Crystal record: Zr8Se3S (Imm2)

This crystal was derived from Zr2S (P63/mmc) by replacing 75% of the S by Se in an ordered pattern.

The geometry is from r2SCAN (500 eV cutoff) under symmetry constraints. Values from the hybrid HSEsol and PBEsol follow a separate relaxation.

Computing times, on virtual CPUs of a shared AMD EPYC server
Method | k-points | One run
r2SCAN | 9×9×9 | 4.9 min on 2 CPUs
PBEsol | 9×9×9 | 2.9 min on 2 CPUs
r2SCAN (second run) | 9×9×9 | 3.6 min on 2 CPUs
HSEsol | 9×9×9 | 3.7 min on 16 CPUs
One run is the wall time to compute the 12-atom cell from scratch, at fixed geometry with those k-points, plus any analysis of its bands, orbitals and charges, which differs between methods.

The formation energy's elemental references include the S8 molecule. HSEsol tends to make a metal's bands too wide and its moments too large, so a GGA is often nearer to measurement. HSEsol is HSE06's screened hybrid on PBEsol in place of PBE. The density of states is a broadened average over interpolated bands, and can be 20% or more from the value at the Fermi level itself.

The crystal is orthorhombic (Imm2). Its primitive cell in POSCAR format:
Zr8Se3S
1.0
0 -3.0252 -1.7466
0 -3.0305 5.249
-12.2249 -3.0278 1.7512
Se S Zr
3 1 8
Direct
0.1252 0.1256 0.7495
0.6248 0.6251 0.7505
0.375 0.3764 0.25
0.875 0.8731 0.25
0.047 0.3799 0.9059
0.548 0.8822 0.9039
0.9504 0.6228 0.0992
0.4486 0.109 0.1029
0.7996 0.472 0.4008
0.3014 0.9619 0.3971
0.202 0.5362 0.5961
0.703 0.0358 0.5941

At 0 K, r2SCAN finds no imaginary vibration at the zone centre. Its r2SCAN energy of mixing from Zr2S and Zr2Se in the P63/mmc structure is +6 meV/atom.

Formation energy (eV/atom): r2SCAN gives −1.076, PBEsol gives −0.982
Volume per atom (Å³): r2SCAN gives 21.57, HSEsol gives 20.77, PBEsol gives 20.79
Bulk modulus (GPa): PBEsol gives 119
Density of states within 0.4 eV of E_F (states/eV per atom): r2SCAN gives 0.55, HSEsol gives 0.41, PBEsol gives 0.60
Shear modulus (GPa): PBEsol gives 60

It has no band gap in r2SCAN, and the states at the Fermi level are mainly Zr d. It has none in HSEsol either. The machine-learned potential PET-MAD-S 1.6 disagrees on the shear modulus, giving 42 GPa.